Relaxed structures: RuNi2Al3

One point defect at a time was put into RuNi2Al3: Al vacancy (next to 5 Ni and 3 Ru); Ni vacancy; Al-on-Ru antisite. The perfect cell has 36 atoms. Its lattice was held, and the atoms relaxed.

A neutral Al vacancy (next to 5 Ni and 3 Ru) in RuNi2Al3 (P-3m1), 36-atom cell, relaxed in r2SCAN:
{"group": "P31m", "cell": {"a": 7.111, "c": 10.105}, "sites": [["Al", "1a", 0, 0, 0.0856], ["Al", "2b", "1/3", "2/3", 0.0872], ["Al", "2b", "1/3", "2/3", 0.5844], ["Al", "3c", 0, 0.3312, 0.7479], ["Al", "3c", 0, 0.332, 0.2514], ["Al", "3c", 0, 0.6576, 0.4165], ["Al", "3c", 0, 0.6675, 0.9125], ["Ni", "1a", 0, 0, 0.3354], ["Ni", "1a", 0, 0, 0.8279], ["Ni", "2b", "1/3", "2/3", 0.3352], ["Ni", "2b", "1/3", "2/3", 0.8335], ["Ni", "3c", 0, 0.6635, 0.6675], ["Ni", "3c", 0, 0.6667, 0.1644], ["Ru", "3c", 0, 0.3196, 0.5015], ["Ru", "3c", 0, 0.3337, 0.9992]]}

A neutral Al vacancy (next to 5 Ni and 3 Ru) in RuNi2Al3 (P-3m1), 36-atom cell, relaxed in PBEsol:
{"group": "P31m", "cell": {"a": 7.105, "c": 10.096}, "sites": [["Al", "1a", 0, 0, 0.0859], ["Al", "2b", "1/3", "2/3", 0.0875], ["Al", "2b", "1/3", "2/3", 0.5847], ["Al", "3c", 0, 0.3307, 0.7478], ["Al", "3c", 0, 0.3319, 0.2515], ["Al", "3c", 0, 0.6576, 0.4163], ["Al", "3c", 0, 0.6676, 0.9122], ["Ni", "1a", 0, 0, 0.3366], ["Ni", "1a", 0, 0, 0.8282], ["Ni", "2b", "1/3", "2/3", 0.3357], ["Ni", "2b", "1/3", "2/3", 0.834], ["Ni", "3c", 0, 0.6639, 0.6668], ["Ni", "3c", 0, 0.6667, 0.1638], ["Ru", "3c", 0, 0.319, 0.5017], ["Ru", "3c", 0, 0.3339, 0.9992]]}

A neutral Ni vacancy in RuNi2Al3 (P-3m1), 36-atom cell, relaxed in r2SCAN:
{"group": "P31m", "cell": {"a": 7.111, "c": 10.105}, "sites": [["Al", "1a", 0, 0, 0.4257], ["Al", "1a", 0, 0, 0.9059], ["Al", "2b", "1/3", "2/3", 0.4094], ["Al", "2b", "1/3", "2/3", 0.9136], ["Al", "3c", 0, 0.3179, 0.5903], ["Al", "3c", 0, 0.3358, 0.0872], ["Al", "3c", 0, 0.6659, 0.2495], ["Al", "3c", 0, 0.6715, 0.7483], ["Ni", "1a", 0, 0, 0.1672], ["Ni", "2b", "1/3", "2/3", 0.162], ["Ni", "2b", "1/3", "2/3", 0.6646], ["Ni", "3c", 0, 0.3266, 0.3359], ["Ni", "3c", 0, 0.3401, 0.8368], ["Ru", "3c", 0, 0.6559, 0.499], ["Ru", "3c", 0, 0.6709, 0.9993]]}

A neutral Ni vacancy in RuNi2Al3 (P-3m1), 36-atom cell, relaxed in PBEsol:
{"group": "P31m", "cell": {"a": 7.105, "c": 10.096}, "sites": [["Al", "1a", 0, 0, 0.4258], ["Al", "1a", 0, 0, 0.9054], ["Al", "2b", "1/3", "2/3", 0.4089], ["Al", "2b", "1/3", "2/3", 0.913], ["Al", "3c", 0, 0.3177, 0.5909], ["Al", "3c", 0, 0.3356, 0.0876], ["Al", "3c", 0, 0.6658, 0.2494], ["Al", "3c", 0, 0.6713, 0.7482], ["Ni", "1a", 0, 0, 0.1667], ["Ni", "2b", "1/3", "2/3", 0.1611], ["Ni", "2b", "1/3", "2/3", 0.6636], ["Ni", "3c", 0, 0.3266, 0.3368], ["Ni", "3c", 0, 0.3398, 0.8374], ["Ru", "3c", 0, 0.6558, 0.4989], ["Ru", "3c", 0, 0.6708, 0.9993]]}

A neutral Al-on-Ru antisite in RuNi2Al3 (P-3m1), 36-atom cell, relaxed in r2SCAN:
{"group": "P-31m", "cell": {"a": 7.111, "c": 10.105}, "sites": [["Al", "1a", 0, 0, 0], ["Al", "2e", 0, 0, 0.2556], ["Al", "4h", "1/3", "2/3", 0.2503], ["Al", "6k", 0, 0.3342, 0.4119], ["Al", "6k", 0, 0.3452, 0.9079], ["Ni", "6k", 0, 0.323, 0.159], ["Ni", "6k", 0, 0.3316, 0.6626], ["Ru", "1b", 0, 0, 0.5], ["Ru", "2c", "1/3", "2/3", 0], ["Ru", "2d", "1/3", "2/3", 0.5]]}

A neutral Al-on-Ru antisite in RuNi2Al3 (P-3m1), 36-atom cell, relaxed in PBEsol:
{"group": "P-31m", "cell": {"a": 7.105, "c": 10.096}, "sites": [["Al", "1a", 0, 0, 0], ["Al", "2e", 0, 0, 0.2558], ["Al", "4h", "1/3", "2/3", 0.2504], ["Al", "6k", 0, 0.3343, 0.4116], ["Al", "6k", 0, 0.3457, 0.9073], ["Ni", "6k", 0, 0.3225, 0.1582], ["Ni", "6k", 0, 0.3316, 0.6619], ["Ru", "1b", 0, 0, 0.5], ["Ru", "2c", "1/3", "2/3", 0], ["Ru", "2d", "1/3", "2/3", 0.5]]}
